Crystal record: HfTa2C3 (Cmcm)

The starting structure is that of TaC (Fm-3m), with 1/3 of the Ta replaced by Hf in one ordered arrangement.

How was it computed?
PBEsol: plane-wave DFT (GPAW), gave the structure
PET-OMat-S: machine-learned potential, relaxed for itself

Computing times, on virtual CPUs of a shared server
Method | k-points | One run
PBEsol (GPAW) | 7×7×7 | 2.4 min on 8 CPUs
PET-OMat-S | n/a | under 1 s on 1 CPU
One run is the wall time to compute the 12-atom cell from scratch, at fixed geometry with those k-points, plus any analysis of its bands, orbitals and charges, which differs between methods.

The density of states is a broadened average over interpolated bands, and can be 20% or more from the value at the Fermi level itself. The orbitals' densities at the program's own Fermi level add up to more than the PBEsol density of states. Two such values in three are over 10% too low, and some by half. The formation energy's elemental references include diamond-cubic C.

Where are the atoms?
The crystal is orthorhombic (Cmcm). Its primitive cell in POSCAR format:
HfTa2C3
1.0
2.2466 -6.7387 0
2.2466 6.7387 0
0 0 4.4999
C Hf Ta
6 2 4
Direct
0.0859 0.9141 0.25
0.4162 0.5838 0.25
0.7486 0.2514 0.25
0.5838 0.4162 0.75
0.9141 0.0859 0.75
0.2514 0.7486 0.75
0.0838 0.9162 0.75
0.9162 0.0838 0.25
0.7496 0.2504 0.75
0.4162 0.5838 0.75
0.2504 0.7496 0.25
0.5838 0.4162 0.25

What does the calculation predict?
Property | PBEsol | PET-OMat-S
Formation energy (eV/atom) | −0.793 | −0.788
Volume per atom (Å³) | 11.35 | 11.60
Bulk modulus (GPa) | n/a | 284
Density of states within 0.4 eV of E_F (states/eV per atom) | 0.28 | n/a

It has no band gap in PBEsol.

What is known of its stability?
At 0 K, PET-OMat-S finds no imaginary vibration in a supercell of 24 atoms.